Relaxed structures: TaNbCo4

Biaxial strain was applied to TaNbCo4 in the (0001) plane. Positive strain is tensile. The atoms and the rest of the lattice relaxed, so that the only stress is the imposed one.

TaNbCo4 (P-6m2), -2.4% biaxial strain in the (0001) plane, spin-polarized, relaxed in PBEsol (Quantum ESPRESSO):
{"group": "P-6m2", "cell": {"a": 4.595, "c": 7.779}, "sites": [["Co", "2h", "1/3", "2/3", 0.2503], ["Co", "3j", 0.1661, 0.3322, 0], ["Co", "3k", 0.5009, 0.0018, 0.5], ["Nb", "2g", 0, 0, 0.3176], ["Ta", "2i", "2/3", "1/3", 0.1825]]}

TaNbCo4 (P-6m2), +1.2% biaxial strain in the (0001) plane, spin-polarized, relaxed in PBEsol (Quantum ESPRESSO) (doubtful):
{"group": "P-6m2", "cell": {"a": 4.764, "c": 7.567}, "sites": [["Co", "2h", "1/3", "2/3", 0.25], ["Co", "3j", 0.1644, 0.3287, 0], ["Co", "3k", 0.5026, 0.0052, 0.5], ["Nb", "2g", 0, 0, 0.314], ["Ta", "2i", "2/3", "1/3", 0.1874]]}

TaNbCo4 (P-6m2), +2.4% biaxial strain in the (0001) plane, spin-polarized, relaxed in PBEsol (Quantum ESPRESSO) (doubtful):
{"group": "P-6m2", "cell": {"a": 4.821, "c": 7.504}, "sites": [["Co", "2h", "1/3", "2/3", 0.2498], ["Co", "3j", 0.1638, 0.3277, 0], ["Co", "3k", 0.503, 0.0061, 0.5], ["Nb", "2g", 0, 0, 0.3133], ["Ta", "2i", "2/3", "1/3", 0.1886]]}

TaNbCo4 (P-6m2), +2.4% biaxial strain in the (0001) plane, other dimensions held, spin-polarized, relaxed in PBEsol (Quantum ESPRESSO) (doubtful):
{"group": "P-6m2", "cell": {"a": 4.821, "c": 7.636}, "sites": [["Co", "2h", "1/3", "2/3", 0.25], ["Co", "3j", 0.1643, 0.3285, 0], ["Co", "3k", 0.5027, 0.0055, 0.5], ["Nb", "2g", 0, 0, 0.3135], ["Ta", "2i", "2/3", "1/3", 0.188]]}
